Relaxed structures: Cu2Cr3TaS8

In Cu2Cr3TaS8, one Cu atom in 4 was replaced by Co or Cd. All runs used one cell of 28 atoms, in which the atoms and the lattice relaxed.

Cu2Cr3TaS8 (P2/m), spin-polarized, not the ground state, relaxed in r2SCAN:
{"group": "P2/m", "cell": {"a": 5.792, "b": 6.918, "c": 5.962, "beta": 90.95}, "sites": [["Cr", "1g", 0.5, 0, 0.5], ["Cr", "2j", 0.5, 0.2507, 0], ["Cu", "2i", 0, 0.2311, 0], ["S", "2m", 0.2679, 0, 0.831], ["S", "2n", 0.2537, 0.5, 0.8324], ["S", "4o", 0.2611, 0.247, 0.3278], ["Ta", "1h", 0.5, 0.5, 0.5]]}

Cu2Cr3TaS8 (P2/m), spin-polarized, not the ground state, relaxed in r2SCAN+rVV10:
{"group": "P2/m", "cell": {"a": 5.748, "b": 6.892, "c": 5.937, "beta": 90.9}, "sites": [["Cr", "1g", 0.5, 0, 0.5], ["Cr", "2j", 0.5, 0.2509, 0], ["Cu", "2i", 0, 0.2316, 0], ["S", "2m", 0.267, 0, 0.8305], ["S", "2n", 0.2519, 0.5, 0.8325], ["S", "4o", 0.2583, 0.2466, 0.3287], ["Ta", "1h", 0.5, 0.5, 0.5]]}

Cu2Cr3TaS8 (P2/m), spin-polarized, not the ground state, relaxed in HSE06 (doubtful: the result may have an error that comes from the set-up or the analysis):
{"group": "P2/m", "cell": {"a": 5.959, "b": 6.951, "c": 5.966, "beta": 93.06}, "sites": [["Cr", "1g", 0.5, 0, 0.5], ["Cr", "2k", 0, 0.2516, 0.5], ["Cu", "2i", 0, 0.1974, 0], ["S", "2m", 0.1756, 0, 0.7228], ["S", "2n", 0.1767, 0.5, 0.7349], ["S", "4o", 0.3206, 0.2473, 0.2692], ["Ta", "1h", 0.5, 0.5, 0.5]]}

Co substituting for Cu in Cu2Cr3TaS8 (P2/m), 1 in 4, spin-polarized, not the ground state, relaxed in r2SCAN:
28
Lattice="-5.6178 0 -6.0147 5.8831 0 -5.9178 5.7504 -6.9188 0.0484" pbc="T T T"
S 1.739 -1.717 -9.959
Cr 3.074 -6.913 -8.925
Ta 3.074 -3.505 -8.925
Cr 3.074 -0.009 -8.925
S 4.448 -5.214 -7.885
S -1.335 -1.708 -7.946
S 4.41 -1.717 -7.891
S 1.67 -6.91 -6.957
S 1.589 -3.483 -6.953
S 1.699 -0.001 -6.957
S 7.361 -3.468 -6.9
Co 0.133 -5.232 -5.966
Cr -2.742 -1.738 -5.998
Cu 0.133 -1.548 -5.966
Cu 5.883 -5.298 -5.918
Cr 2.997 -5.185 -5.945
Cr 8.769 -5.185 -5.891
Cr 3.007 -1.738 -5.935
Cu 5.883 -1.599 -5.918
S -1.323 -3.483 -4.979
S -1.434 -0.001 -4.975
S 10.097 -6.91 -4.879
S 4.405 -3.468 -4.936
S 1.556 -5.203 -4.005
S 7.318 -5.214 -3.95
S 1.6 -1.708 -3.987
Ta 2.942 -3.504 -2.959
S 4.327 -5.203 -1.913

Co substituting for Cu in Cu2Cr3TaS8 (P2/m), 1 in 4, spin-polarized, not the ground state, relaxed in PBEsol (doubtful):
28
Lattice="-5.4986 0 -5.8442 5.7414 0 -5.7343 5.62 -6.7266 0.0549" pbc="T T T"
S 1.62 -1.599 -9.628
Cr 2.992 -6.644 -8.656
Ta 2.992 -3.352 -8.656
S 4.393 -5.068 -7.653
S -1.338 -1.647 -7.72
S 4.365 -1.599 -7.685
S 1.629 -0.012 -6.774
S 1.641 -6.675 -6.716
S 1.485 -3.426 -6.714
S 7.118 -3.352 -6.687
Co 0.121 -5.169 -5.789
Cr -2.68 -1.731 -5.784
Cr 2.923 -1.731 -5.795
Cu 0.121 -1.586 -5.789
Cu 5.741 -5.154 -5.734
Cr 2.977 -5.009 -5.747
Cr 8.506 -5.009 -5.722
Cu 5.741 -1.548 -5.734
S -1.242 -3.426 -4.865
S 9.842 -6.675 -4.753
S 4.365 -3.352 -4.782
S -1.386 -0.012 -4.804
S 1.421 -5.111 -3.932
S 1.581 -1.647 -3.859
S 7.09 -5.068 -3.816
Cr 2.871 -6.651 -2.867
Ta 2.871 -3.534 -2.867
S 4.321 -5.111 -1.802

Co substituting for Cu in Cu2Cr3TaS8 (P2/m), 1 in 4, spin-polarized, not the ground state, relaxed in r2SCAN+rVV10:
28
Lattice="-5.5807 0 -5.9966 5.8287 0 -5.8855 5.7047 -6.8904 0.0555" pbc="T T T"
S 1.694 -1.707 -9.909
Cr 3.038 -6.882 -8.884
Ta 3.038 -3.487 -8.884
Cr 3.038 -0.006 -8.884
S 4.42 -5.194 -7.856
S -1.315 -1.698 -7.921
S 4.382 -1.707 -7.858
S 1.639 -6.88 -6.927
S 1.555 -3.466 -6.919
S 7.281 -3.452 -6.859
S 1.67 0 -6.927
Cr -2.728 -1.73 -5.977
Cu 5.829 -5.273 -5.885
Co 0.124 -5.209 -5.941
Cr 2.966 -5.161 -5.916
Cr 8.691 -5.161 -5.855
Cr 2.976 -1.73 -5.905
Cu 0.124 -1.568 -5.941
Cu 5.829 -1.614 -5.885
S -1.307 -3.466 -4.963
S -1.422 0 -4.955
S 4.376 -3.452 -4.911
S 10.018 -6.88 -4.844
S 1.524 -5.183 -3.978
S 1.563 -1.698 -3.961
S 7.237 -5.194 -3.915
Ta 2.914 -3.483 -2.943
S 4.305 -5.183 -1.907

Co substituting for Cu in Cu2Cr3TaS8 (P2/m), 1 in 4, spin-polarized, not the ground state, relaxed in HSE06:
28
Lattice="-5.7192 0 -5.9933 6.0458 0 -5.9495 5.8825 -6.9235 0.0219" pbc="T T T"
S 1.861 -1.734 -9.984
Ta 3.186 -3.517 -8.946
Cr 3.186 -0.025 -8.946
S 4.544 -5.225 -7.899
S -1.365 -1.727 -7.936
S 4.511 -1.734 -7.908
S 1.706 -3.493 -6.982
S 7.61 -3.483 -6.957
S -4.091 -0.001 -7.007
S 1.819 -0.007 -6.983
Co 0.163 -5.235 -5.971
Cr 3.09 -5.199 -5.96
Cr -2.777 -1.752 -5.991
Cr 3.104 -1.752 -5.952
Cu 0.163 -1.367 -5.971
Cu 6.046 -5.387 -5.949
Cr 9.002 -5.199 -5.939
Cu 6.046 -1.403 -5.949
S -1.379 -3.493 -4.961
S -1.493 -0.007 -4.96
S 4.481 -3.483 -4.942
S 4.417 -0.001 -4.936
S 1.65 -5.221 -4.017
S 7.548 -5.225 -4
S 1.692 -1.727 -4.007
Ta 3.023 -3.524 -2.975
Cr 3.023 -0.017 -2.975
S 4.396 -5.221 -1.932

Cd substituting for Cu in Cu2Cr3TaS8 (P2/m), 1 in 4, spin-polarized, not the ground state, relaxed in r2SCAN:
28
Lattice="-5.7218 0 -5.7861 6.4501 0 -6.1301 6.086 -6.9886 -0.172" pbc="T T T"
S 2.311 -1.771 -10.141
Cr 3.589 -6.933 -9.023
Ta 3.589 -3.671 -9.023
Cr 3.589 -0.043 -9.023
S 5.015 -5.285 -7.958
S 4.867 -1.771 -7.905
S -1.083 -1.616 -7.766
S 8.133 -3.423 -7.292
S 2.215 -6.955 -7.086
S 2.102 -3.501 -7.087
S 2.075 -0.001 -7.111
Cr 9.384 -5.214 -6.216
Cu 6.45 -5.685 -6.13
Cu 6.45 -2.293 -6.13
Cd 0.364 -5.445 -5.958
Cr 3.516 -5.214 -6.045
Cr 3.385 -1.726 -6.041
Cu 0.364 -1.234 -5.958
Cr -2.657 -1.726 -5.875
S 10.685 -6.955 -5.174
S 4.767 -3.423 -4.968
S -1.374 -3.501 -4.829
S -1.347 -0.001 -4.805
S 7.885 -5.285 -4.302
S 1.811 -1.616 -4.15
S 2.082 -5.197 -4.111
Ta 3.225 -3.16 -3.065
S 4.368 -5.197 -2.019

Cd substituting for Cu in Cu2Cr3TaS8 (P2/m), 1 in 4, spin-polarized, not the ground state, relaxed in PBEsol:
28
Lattice="-5.674 0 -5.7446 6.2661 0 -5.9575 5.9701 -6.8501 -0.1064" pbc="T T T"
S 2.159 -1.741 -9.929
Cr 3.429 -6.801 -8.83
Ta 3.429 -3.656 -8.83
Cr 3.429 -0.057 -8.83
S 4.895 -5.222 -7.807
S 4.699 -1.741 -7.73
S -1.093 -1.551 -7.674
S 7.864 -3.375 -7.044
S 2.086 -6.834 -6.937
S 1.959 -3.415 -6.902
S 1.988 -0.009 -6.937
Cu 6.266 -5.551 -5.957
Cr 9.135 -5.099 -5.975
Cu 6.266 -2.068 -5.957
Cd 0.296 -5.284 -5.851
Cr 3.397 -5.099 -5.94
Cr 3.261 -1.718 -5.858
Cu 0.296 -1.281 -5.851
Cr -2.669 -1.718 -5.844
S 10.447 -6.834 -4.978
S 4.668 -3.375 -4.871
S -1.367 -3.415 -4.8
S -1.396 -0.009 -4.765
S 7.637 -5.222 -4.108
S 2.011 -5.103 -4.002
S 1.686 -1.551 -4.028
Ta 3.133 -3.067 -2.979
S 4.255 -5.103 -1.956

Cd substituting for Cu in Cu2Cr3TaS8 (P2/m), 1 in 4, spin-polarized, not the ground state, relaxed in r2SCAN+rVV10:
28
Lattice="-5.6947 0 -5.8117 6.3268 0 -6.0655 6.0108 -6.9514 -0.1269" pbc="T T T"
S 2.185 -1.757 -10.073
Cr 3.48 -6.9 -8.971
Ta 3.48 -3.648 -8.971
Cr 3.48 -0.045 -8.971
S 4.915 -5.26 -7.922
S 4.774 -1.757 -7.87
S -1.103 -1.613 -7.776
S 7.961 -3.419 -7.191
S 1.998 -0.003 -7.061
S 2.111 -6.933 -7.043
S 1.999 -3.472 -7.035
Cu 6.327 -5.65 -6.065
Cr 9.233 -5.188 -6.126
Cu 6.327 -2.182 -6.065
Cr 3.421 -5.188 -6.005
Cr 3.304 -1.724 -5.995
Cd 0.316 -5.379 -5.939
Cr -2.672 -1.724 -5.883
Cu 0.316 -1.274 -5.939
S 10.542 -6.933 -5.088
S 4.693 -3.419 -4.94
S -1.366 -3.472 -4.843
S -1.365 -0.003 -4.816
S 7.739 -5.26 -4.209
S 2 -5.175 -4.058
S 1.736 -1.613 -4.101
Ta 3.163 -3.153 -3.033
S 4.327 -5.175 -2.007

Cd substituting for Cu in Cu2Cr3TaS8 (P2/m), 1 in 4, spin-polarized, not the ground state, relaxed in HSE06:
28
Lattice="-5.8154 0 -5.7866 6.5551 0 -6.1301 6.1853 -6.9746 -0.1717" pbc="T T T"
S 2.385 -1.764 -10.134
Cr 3.647 -6.913 -9.023
Ta 3.647 -3.667 -9.023
Cr 3.647 -0.033 -9.023
S 5.064 -5.27 -7.954
S 4.91 -1.764 -7.913
S -1.138 -1.608 -7.765
S 8.318 -6.973 -7.286
S 8.301 -3.414 -7.296
S 2.269 -6.934 -7.078
S 2.161 -3.501 -7.091
Cr 9.545 -5.207 -6.222
Cu 6.555 -5.645 -6.13
Cu 6.555 -2.331 -6.13
Cr 3.439 -1.717 -6.055
Cd 0.37 -5.484 -5.958
Cr 3.565 -5.207 -6.038
Cu 0.37 -1.229 -5.958
Cr -2.699 -1.717 -5.862
S 10.841 -6.934 -5.182
S 4.792 -6.973 -4.974
S 4.809 -3.414 -4.964
S -1.421 -3.501 -4.826
S 8.046 -5.27 -4.307
S 1.878 -1.608 -4.151
S 2.126 -5.181 -4.123
Ta 3.278 -3.154 -3.065
S 4.429 -5.181 -2.007
